Relaxed structures: Pt7Ge

One point defect at a time was put into Pt7Ge: Pt-on-Ge antisite; Pt vacancy (next to 2 Ge and 10 Pt). The perfect cell has 32 atoms. Its lattice was held, and the atoms relaxed.

Pt7Ge (Fm-3m), relaxed in r2SCAN+SOC:
{"group": "Fm-3m", "cell": {"a": 7.876}, "sites": [["Ge", "4b", 0, 0, 0.5], ["Pt", "4a", 0, 0, 0], ["Pt", "24d", 0, 0.25, 0.25]]}

A neutral Pt-on-Ge antisite in Pt7Ge (Fm-3m), 32-atom cell, relaxed in r2SCAN:
{"group": "Pm-3m", "cell": {"a": 7.875}, "sites": [["Ge", "3d", 0, 0, 0.5], ["Pt", "1a", 0, 0, 0], ["Pt", "1b", 0.5, 0.5, 0.5], ["Pt", "3c", 0, 0.5, 0.5], ["Pt", "12i", 0, 0.2491, 0.2491], ["Pt", "12j", 0.2471, 0.2471, 0.5]]}

A neutral Pt-on-Ge antisite in Pt7Ge (Fm-3m), 32-atom cell, relaxed in PBEsol:
{"group": "Pm-3m", "cell": {"a": 7.836}, "sites": [["Ge", "3d", 0, 0, 0.5], ["Pt", "1a", 0, 0, 0], ["Pt", "1b", 0.5, 0.5, 0.5], ["Pt", "3c", 0, 0.5, 0.5], ["Pt", "12i", 0, 0.2493, 0.2493], ["Pt", "12j", 0.2476, 0.2476, 0.5]]}

A neutral Pt-on-Ge antisite in Pt7Ge (Fm-3m), 32-atom cell, relaxed in r2SCAN+SOC:
{"group": "Pm-3m", "cell": {"a": 7.876}, "sites": [["Ge", "3d", 0, 0, 0.5], ["Pt", "1a", 0, 0, 0], ["Pt", "1b", 0.5, 0.5, 0.5], ["Pt", "3c", 0, 0.5, 0.5], ["Pt", "12i", 0, 0.2492, 0.2492], ["Pt", "12j", 0.2476, 0.2476, 0.5]]}

A neutral Pt vacancy (next to 2 Ge and 10 Pt) in Pt7Ge (Fm-3m), 32-atom cell, relaxed in r2SCAN:
{"group": "Cmmm", "cell": {"a": 11.137, "b": 11.137, "c": 7.875}, "sites": [["Ge", "4g", 0.2176, 0, 0], ["Ge", "4j", 0, 0.2567, 0.5], ["Pt", "2b", 0, 0.5, 0], ["Pt", "2c", 0, 0.5, 0.5], ["Pt", "2d", 0, 0, 0.5], ["Pt", "4e", 0.25, 0.25, 0], ["Pt", "4f", 0.25, 0.25, 0.5], ["Pt", "4h", 0.2477, 0, 0.5], ["Pt", "4i", 0, 0.2465, 0], ["Pt", "16r", 0.1237, 0.122, 0.2424], ["Pt", "16r", 0.125, 0.3739, 0.249]]}

A neutral Pt vacancy (next to 2 Ge and 10 Pt) in Pt7Ge (Fm-3m), 32-atom cell, relaxed in PBEsol:
{"group": "Cmmm", "cell": {"a": 11.082, "b": 11.082, "c": 7.836}, "sites": [["Ge", "4g", 0.2273, 0, 0], ["Ge", "4j", 0, 0.2528, 0.5], ["Pt", "2b", 0, 0.5, 0], ["Pt", "2c", 0, 0.5, 0.5], ["Pt", "2d", 0, 0, 0.5], ["Pt", "4e", 0.25, 0.25, 0], ["Pt", "4f", 0.25, 0.25, 0.5], ["Pt", "4h", 0.2482, 0, 0.5], ["Pt", "4i", 0, 0.2457, 0], ["Pt", "16r", 0.1238, 0.1221, 0.2431], ["Pt", "16r", 0.1251, 0.374, 0.2487]]}

A neutral Pt vacancy (next to 2 Ge and 10 Pt) in Pt7Ge (Fm-3m), 32-atom cell, relaxed in r2SCAN+SOC:
{"group": "Cmmm", "cell": {"a": 11.139, "b": 11.139, "c": 7.876}, "sites": [["Ge", "4g", 0.2221, 0, 0], ["Ge", "4j", 0, 0.2554, 0.5], ["Pt", "2b", 0, 0.5, 0], ["Pt", "2c", 0, 0.5, 0.5], ["Pt", "2d", 0, 0, 0.5], ["Pt", "4e", 0.25, 0.25, 0], ["Pt", "4f", 0.25, 0.25, 0.5], ["Pt", "4h", 0.2482, 0, 0.5], ["Pt", "4i", 0, 0.2465, 0], ["Pt", "16r", 0.1238, 0.122, 0.2427], ["Pt", "16r", 0.125, 0.3739, 0.2491]]}
